Relaxed structures: InGa2Al2As5

Films of InGa2Al2As5 with (11-20) faces were cut to different thicknesses. Each has the bulk's composition, and bare surfaces. Indices refer to the conventional cell of the ordered crystal (R3m). The in-plane lattice was held at the bulk's, and all atoms relaxed.

InGa2Al2As5 (R3m), relaxed in PBEsol (VASP):
{"group": "R3m", "cell": {"a": 4.069, "c": 49.925}, "sites": [["Al", "3a", 0, 0, 0.2008], ["Al", "3a", 0, 0, 0.5993], ["As", "3a", 0, 0, 0.1515], ["As", "3a", 0, 0, 0.347], ["As", "3a", 0, 0, 0.55], ["As", "3a", 0, 0, 0.7534], ["As", "3a", 0, 0, 0.9485], ["Ga", "3a", 0, 0, 0.8023], ["Ga", "3a", 0, 0, 0.9977], ["In", "3a", 0, 0, 0.3996]]}

The (11-20) surface of InGa2Al2As5 (R3m), 4.1 Å film, relaxed in PBEsol (VASP):
20
Lattice="16.8065 0 0 -0.985 6.9781 0 0 0 15.0344" pbc="T T F"
As 4.266 1.64 6.074
As 11.022 0.184 6.303
As 13.947 2.963 6.298
As 7.097 4.411 6.304
As 0.051 5.683 6.282
Ga 6.343 2.258 7.18
In 2.375 6.456 7.234
Al 13.139 0.881 7.288
Ga 16.085 3.592 7.271
Al 9.23 5.077 7.286
Al 9.723 1.588 7.748
Al 12.647 4.37 7.747
Ga 16.578 0.103 7.763
In 2.868 2.967 7.801
Ga 5.85 5.747 7.855
As 7.589 0.922 8.73
As 10.53 3.673 8.732
As 13.455 6.452 8.736
As 0.543 2.194 8.753
As 3.773 5.129 8.96

The (11-20) surface of InGa2Al2As5 (R3m), 6.1 Å film, relaxed in PBEsol (VASP):
30
Lattice="16.8065 0 0 -0.985 6.9781 0 0 0 17.0689" pbc="T T F"
As 4.102 1.86 6.094
As 10.841 0.373 6.31
As 13.78 3.114 6.316
As 6.963 4.575 6.297
As -0.181 5.884 6.291
In 2.349 6.432 6.745
Ga 6.361 2.281 6.879
Ga 16.079 3.599 6.938
Al 9.257 5.074 6.939
Al 13.137 0.847 6.957
As 7.591 0.927 8.534
Al 10.068 1.219 8.534
As 0.564 2.222 8.534
In 3.224 2.577 8.534
As 10.52 3.683 8.534
Al 12.995 3.968 8.534
As 3.767 5.141 8.534
Ga 6.232 5.43 8.534
As 13.432 6.434 8.534
Ga -0.895 6.734 8.534
Al 13.137 0.847 10.112
Ga 16.079 3.599 10.131
Al 9.257 5.074 10.13
Ga 6.361 2.281 10.19
In 2.349 6.432 10.323
As 10.841 0.373 10.759
As 13.78 3.114 10.753
As 6.963 4.575 10.772
As -0.181 5.884 10.778
As 4.102 1.86 10.974

The (11-20) surface of InGa2Al2As5 (R3m), 8.1 Å film, relaxed in PBEsol (VASP):
40
Lattice="16.8065 0 0 -0.985 6.9781 0 0 0 19.1033" pbc="T T F"
As 4.139 1.832 5.972
As 10.866 0.357 6.306
As 13.758 3.116 6.31
As 6.958 4.578 6.308
As -0.193 5.887 6.294
In 2.307 6.5 6.845
Ga 6.318 2.31 6.955
Ga 16.012 3.646 7.049
Al 13.102 0.899 7.101
Al 9.204 5.124 7.083
In 3.116 2.68 8.268
Al 10.002 1.292 8.411
Al 12.924 4.05 8.432
Ga 6.126 5.51 8.438
Ga -0.948 6.823 8.449
As 7.55 0.976 8.582
As 0.508 2.284 8.579
As 10.47 3.728 8.62
As 3.694 5.195 8.602
As 13.407 6.483 8.621
As 10.963 0.239 10.484
As 4.187 1.706 10.501
As 13.899 2.994 10.482
As 7.057 4.465 10.521
As 0.015 5.773 10.524
Al 13.416 0.56 10.671
Ga 6.618 2.021 10.666
Ga -0.455 3.334 10.655
Al 9.51 4.781 10.692
In 2.624 6.169 10.835
Al 9.696 1.635 12.02
Al 12.61 4.388 12.002
Ga 16.504 0.157 12.055
Ga 5.825 5.799 12.148
In 2.799 3.011 12.258
As 7.45 1.089 12.795
As 0.299 2.398 12.809
As 10.373 3.846 12.798
As 13.265 6.605 12.794
As 3.646 5.321 13.132
